Relaxed structures: Ta2Nb3N5

Films of Ta2Nb3N5 with (100) faces were cut to different thicknesses. Each has the bulk's composition, and bare surfaces. Indices refer to the conventional cell of the ordered crystal (C2). On the hexagonal axes of the simpler crystal in which Nb and Ta aren't told apart, (100) is of the type {11-22}. The in-plane lattice was held at the bulk's, and all atoms relaxed.

The (100) surface of Ta2Nb3N5 (C2), 5.2 Å film, relaxed in PBE (VASP):
10
Lattice="5.1179 0 0 0 4.1354 0 0 0 17.1411" pbc="T T F"
N 0.947 1.166 6.51
Ta 1.702 3 6.578
Nb 4.199 1.974 7.522
N 3.368 4.031 7.656
Nb 1.699 0.914 8.571
N 0.898 2.982 8.571
N 3.368 1.932 9.485
Nb 4.199 3.989 9.619
N 0.947 0.662 10.631
Ta 1.702 2.963 10.563

The (100) surface of Ta2Nb3N5 (C2), 10.3 Å film, relaxed in PBE (VASP):
20
Lattice="5.1179 0 0 0 4.1354 0 0 0 22.3085" pbc="T T F"
N 0.938 1.168 6.521
Ta 1.709 3.005 6.589
Nb 4.219 1.967 7.509
N 3.353 4.028 7.641
Nb 1.708 0.945 8.572
N 0.882 3.018 8.556
N 3.417 1.925 9.602
Nb 4.252 3.988 9.586
N 0.854 0.877 10.649
Ta 1.7 2.937 10.65
Ta 4.259 1.872 11.659
N 3.413 3.933 11.659
Nb 1.693 0.822 12.722
N 0.859 2.885 12.706
Nb 4.266 3.865 13.736
N 3.441 1.792 13.752
N 0.794 0.782 14.668
Nb 1.66 2.842 14.8
Ta 4.268 1.805 15.72
N 3.496 3.641 15.788

The (100) surface of Ta2Nb3N5 (C2), 15.5 Å film, relaxed in PBE (VASP):
30
Lattice="5.1179 0 0 0 4.1354 0 0 0 27.476" pbc="T T F"
N 0.937 1.173 6.518
Ta 1.712 3.008 6.586
Nb 4.22 1.969 7.507
N 3.354 4.029 7.64
Nb 1.709 0.947 8.57
N 0.883 3.02 8.554
N 3.419 1.926 9.603
Nb 4.252 3.992 9.584
N 0.855 0.885 10.646
Ta 1.699 2.94 10.643
Ta 4.261 1.875 11.666
N 3.41 3.945 11.666
Nb 1.704 0.822 12.708
N 0.845 2.887 12.691
N 3.423 1.828 13.738
Nb 4.267 3.896 13.738
N 0.845 0.769 14.785
Nb 1.704 2.834 14.768
Ta 4.261 1.781 15.81
N 3.41 3.847 15.81
Ta 1.699 0.716 16.833
N 0.855 2.771 16.83
N 3.419 1.73 17.873
Nb 4.252 3.799 17.892
N 0.883 0.636 18.922
Nb 1.709 2.709 18.907
N 3.354 3.762 19.836
Nb 4.22 1.687 19.969
Ta 1.712 0.648 20.89
N 0.937 2.483 20.958

The (100) surface of Ta2Nb3N5 (C2), 20.7 Å film, relaxed in PBE (VASP):
40
Lattice="5.1179 0 0 0 4.1354 0 0 0 32.6435" pbc="T T F"
N 0.935 1.17 6.519
Ta 1.708 3.006 6.587
Nb 4.218 1.968 7.508
N 3.352 4.025 7.64
Nb 1.709 0.945 8.57
N 0.881 3.019 8.554
N 3.419 1.925 9.604
Nb 4.252 3.99 9.585
N 0.856 0.883 10.646
Ta 1.699 2.939 10.644
Ta 4.263 1.875 11.665
N 3.41 3.944 11.664
Nb 1.706 0.821 12.709
N 0.846 2.888 12.691
N 3.425 1.829 13.738
Nb 4.27 3.897 13.736
N 0.847 0.771 14.786
Nb 1.707 2.838 14.766
Ta 4.262 1.783 15.804
N 3.413 3.853 15.807
Ta 1.703 0.719 16.839
N 0.854 2.785 16.836
N 3.406 1.732 17.857
Nb 4.266 3.8 17.878
N 0.866 0.674 18.906
Nb 1.711 2.741 18.907
Nb 4.265 1.681 19.935
N 3.405 3.75 19.953
Ta 1.704 0.627 20.978
N 0.851 2.694 20.979
N 3.415 1.619 21.998
Ta 4.257 3.698 22
N 0.86 0.577 23.04
Nb 1.693 2.648 23.059
Nb 4.268 1.557 24.074
N 3.44 3.619 24.09
N 0.793 2.612 25.003
Nb 1.659 0.534 25.135
N 3.494 1.332 26.125
Ta 4.267 3.632 26.056
